Computed properties of Sb4Te4I3Cl (Cm)

This crystal was derived from SbSeCl (R-3m) by replacing 75% of the Cl by I in an ordered pattern, then replacing Se by Te.

How was it computed?
The geometry is from r2SCAN+D3(BJ) (our DFT code, 500 eV cutoff) under symmetry constraints. Single-point runs followed with G0W0@r2SCAN (VASP).

Computing times, on virtual CPUs of a shared Intel Xeon server
Method | k-points | One run
r2SCAN+D3(BJ) (our DFT code) | 6×4×6 | 2.4 min on 6 CPUs
MGGAC (VASP) | 6×4×6 | not given
r2SCAN+rVV10+SOC (our DFT code) | 6×4×6 | 3.8 min on 8 CPUs
CAM-B3LYP (VASP) | 3×2×3 | not given
HSE06+D3(BJ) (VASP) | 3×2×3 | not given
G0W0@r2SCAN (VASP) | 3×2×3 | not given
evGW0@r2SCAN (VASP) | 2×2×2 | not given
One run is the wall time to compute the 12-atom cell from scratch, at fixed geometry with those k-points, plus any analysis of its bands, orbitals and charges, which differs between methods.

The G0W0@r2SCAN gap is rough, as its basis and k-mesh aren't fully converged. Spin-orbit coupling is left out of the properties listed below, though the crystal holds I, Sb and Te. The formation energy's elemental references include the I2 molecule.

What does the calculation predict?
Band gap (eV): r2SCAN+D3(BJ) gives 0.82, G0W0@r2SCAN gives 1.18
Formation energy (eV/atom): r2SCAN+D3(BJ) gives −0.412
Volume per atom (Å³): r2SCAN+D3(BJ) gives 35.76

In r2SCAN+D3(BJ) the gap is direct. The self-consistent evGW0@r2SCAN in the program VASP gives a band gap of 1.16 eV. CAM-B3LYP typically makes a semiconductor's gap 2.5 eV too wide. The hybrid CAM-B3LYP in the program VASP disagrees on the band gap, giving 4.16 eV. rVV10 in our DFT code disagrees on the band gap, giving 0.46 eV.

What is known of its stability?
At 0 K, r2SCAN+D3(BJ) finds no imaginary vibration at the zone centre.

Where are the atoms?
The crystal is monoclinic (Cm). Its primitive cell in extended XYZ format, in Å:
12
Lattice="2.1235 -3.678 0 6.3507 3.6666 0.0041 -2.1145 1.2312 13.7769" pbc="T T T"
I -0.016 -0.009 8.484
I 4.251 0.002 8.523
I 2.154 1.244 5.328
Cl 6.331 1.203 4.913
Te 4.245 2.451 1.586
Te 2.115 -1.231 1.659
Te 2.121 -1.228 12.245
Te 4.238 2.447 12.229
Sb -0.023 -0.013 3.323
Sb 4.268 0.012 3.304
Sb 6.357 1.218 10.533
Sb 2.118 1.223 10.561